Relaxed structures: Y4As3F3

The amount of O in Y4As3F3 was varied, by putting it in place of one F atom (2-fold site) in cells of 40 and 20 atoms. In each cell the atoms and the lattice relaxed.

O substituting for F (2-fold site) in Y4As3F3 (P2/m), 8.33% O, relaxed in PBE:
{"group": "C2/m", "cell": {"a": 11.989, "b": 17.55, "c": 10.215, "beta": 119.23}, "sites": [["As", "8j", 0.0681, 0.374, 0.3495], ["As", "8j", 0.0698, 0.125, 0.35], ["As", "8j", 0.2463, 0.126, 0.0007], ["F", "2a", 0, 0, 0], ["F", "4g", 0, 0.2538, 0], ["F", "4i", 0.181, 0, 0.7033], ["F", "4i", 0.1873, 0.5, 0.7016], ["F", "8j", 0.1825, 0.2496, 0.7035], ["O", "2b", 0, 0.5, 0], ["Y", "4i", 0.0666, 0.5, 0.8553], ["Y", "4i", 0.0693, 0, 0.8444], ["Y", "8j", 0.0701, 0.2496, 0.8451], ["Y", "8j", 0.1957, 0.3759, 0.6645], ["Y", "8j", 0.2009, 0.1249, 0.6664]]}

O substituting for F (2-fold site) in Y4As3F3 (P2/m), 16.7% O, spin-polarized, relaxed in PBE:
{"group": "C2/m", "cell": {"a": 11.982, "b": 8.834, "c": 8.868, "beta": 95.54}, "sites": [["As", "4e", 0.25, 0.25, 0], ["As", "8j", 0.1062, 0.252, 0.3505], ["F", "2b", 0, 0.5, 0], ["F", "4i", 0.1632, 0.5, 0.7033], ["F", "4i", 0.1712, 0, 0.7033], ["O", "2a", 0, 0, 0], ["Y", "4i", 0.1367, 0, 0.1471], ["Y", "4i", 0.1471, 0.5, 0.1554], ["Y", "8j", 0.1361, 0.2517, 0.6698]]}
